Crystal record: Cu3SSe2 (P3m1)

The starting structure is that of CuSe (P6_3/mmc), with 1/3 of the Se replaced by S in one ordered arrangement.

Method
VASP relaxed the cell in PBE, with PBE PAW potentials (S, Cu, Se), a 500 eV cutoff, Gaussian smearing of 0.1 eV. A copy was also relaxed with the machine-learned potential SevenNet-l3i5.

Computing times, on virtual CPUs of a shared server
Method | k-points | One run
PBE (VASP) | 9×9×2 | 1.8 min on 4 CPUs
r2SCAN (VASP) | 9×9×2 | 9.7 min on 8 CPUs
HSEsol (VASP) | 5×5×1 | 4.4 min on 16 CPUs
SevenNet-l3i5 | n/a | under 1 s on 1 CPU
One run is the wall time to compute the 12-atom cell from scratch, at fixed geometry with those k-points, plus any analysis of its bands, orbitals and charges, which differs between methods.

A machine-learned potential finds that this structure, once disturbed, distorts and gains at least 6 meV per atom. The density of states is a broadened average over interpolated bands, and can be 20% or more from the value at the Fermi level itself. The formation energy's elemental references include the S8 molecule.

Structure
The crystal is trigonal (P3m1). Its primitive cell in fractional coordinates:
a, b, c = 3.923, 3.923, 17.304 Å; α, β, γ = 90°, 90°, 120°
S 0.3333 0.6667 0.2514
S 0 0 0.5639
Cu 0.6667 0.3333 0.2532
Cu 0.3333 0.6667 0.7789
Cu 0.6667 0.3333 0.594
Cu 0.3333 0.6667 0.117
Cu 0.3333 0.6667 0.3851
Cu 0.6667 0.3333 0.8823
Se 0.6667 0.3333 0.7403
Se 0 0 0.0714
Se 0 0 0.4316
Se 0 0 0.9308

Properties
Property | PBE | SevenNet-l3i5
Formation energy (eV/atom) | −0.155 | −0.149
Volume per atom (Å³) | 19.22 | 18.97
Density of states within 0.4 eV of E_F (states/eV per atom) | 0.35 | n/a

It has no band gap in PBE, and the states at the Fermi level are mainly Cu d and Se p.

Stability
At 0 K, SevenNet-l3i5 finds it unstable, with imaginary vibration at the zone centre (down to 32i cm⁻¹).